Computed properties of Zr2Ta2C3 (C2/m)

The starting structure is a calculated one from the Open Quantum Materials Database.

We optimised the atoms and lattice with plane-wave r2SCAN in VASP, keeping the symmetry. For comparison we relaxed it with PBEsol (VASP) and the machine-learned potential PET-OMat-S.

Computing times, on virtual CPUs of a shared Intel Xeon server
Method | k-points | One run
r2SCAN (VASP) | 13×13×7 | not given
r2SCAN (GPAW) | 13×13×7 | 8.6 min on 8 CPUs
PBEsol (VASP) | 13×13×7 | not given
TASK (VASP) | 13×13×7 | not given
PET-OMat-S | n/a | under 1 s on 1 CPU
One run is the wall time to compute the 7-atom cell from scratch, at fixed geometry with those k-points, plus any analysis of its bands, orbitals and charges, which differs between methods.

The formation energy's elemental references include diamond-cubic C. The density of states is a broadened average over interpolated bands, and can be 20% or more from the value at the Fermi level itself. The k-mesh alone can make changes of about 3% in the density of states, so its trend here is hardly resolved.

The crystal is monoclinic (C2/m). Its primitive cell in POSCAR format:
Zr2Ta2C3
1.0
-1.3554 -1.6293 -5.3195
-1.3554 1.6293 -5.3195
5.5274 0 0.0255
C Zr Ta
3 2 2
Direct
0 0 0
0.2511 0.2511 0.745
0.7489 0.7489 0.255
0.3809 0.3809 0.1424
0.6191 0.6191 0.8576
0.1396 0.1396 0.353
0.8604 0.8604 0.647

Property | r2SCAN | PBEsol | PET-OMat-S
Formation energy (eV/atom) | −0.916 | −0.829 | −0.809
Volume per atom (Å³) | 13.67 | 13.38 | 13.70
Bulk modulus (GPa) | n/a | n/a | 193
Density of states at E_F (states/eV per atom) | 0.28 | 0.29 | n/a

It has no band gap in r2SCAN, and the states at the Fermi level are mainly Ta d and Zr d.

At 0 K, PET-OMat-S finds no imaginary vibration in a supercell of 56 atoms.